Computed properties of NbNi9Ga2 (P4/mmm)

NbNi9Ga2 was built from NbNi9Al2 (P4/mmm) by replacing Al by Ga.

How was it computed?
VASP relaxed the cell in PBEsol, with PBE PAW potentials (Ni, Ga_d, Nb_sv), a 450 eV cutoff, Gaussian smearing of 0.1 eV. A copy was also relaxed with the machine-learned potential PET-OMat-S.

Computing times, on virtual CPUs of a shared server
Method | k-points | One run
PBEsol (VASP) | 9×9×3 | 2.7 min on 1 CPU
rSCAN (VASP) | 9×9×3 | 7.4 min on 2 CPUs
PET-OMat-S | n/a | under 1 s on 1 CPU
One run is the wall time to compute the 12-atom cell from scratch, at fixed geometry with those k-points, plus any analysis of its bands, orbitals and charges, which differs between methods.

The density of states is a broadened average over interpolated bands, and can be 20% or more from the value at the Fermi level itself. The orbitals' densities at the program's own Fermi level add up to more than the PBEsol density of states. Two such values in three are over 10% too low, and some by half. The properties listed below are for a state with no moment on Ni.

What does the calculation predict?
Method | Formation energy (eV/atom) | Volume per atom (Å³) | Bulk modulus (GPa) | Density of states within 0.4 eV of E_F (states/eV per atom)
PBEsol | −0.358 | 11.26 | n/a | 0.54
PET-OMat-S | −0.307 | 11.72 | 190 | n/a

It has no band gap in PBEsol, and the states at the Fermi level are mainly Ni d.

What is known of its stability?
At 0 K, PET-OMat-S finds no imaginary vibration in a supercell of 48 atoms.

Where are the atoms?
data_NbNi9Ga2
_symmetry_space_group_name_H-M 'P4/mmm'
_symmetry_Int_Tables_number 123
_cell_length_a 3.576
_cell_length_b 3.576
_cell_length_c 10.569
_cell_angle_alpha 90
_cell_angle_beta 90
_cell_angle_gamma 90
loop_
_atom_site_label
_atom_site_fract_x
_atom_site_fract_y
_atom_site_fract_z
Ga1 0 0 0.3386
Ni1 0.5 0.5 0
Ni2 0.5 0.5 0.3361
Ni3 0 0.5 0.1704
Ni4 0 0.5 0.5
Nb1 0 0 0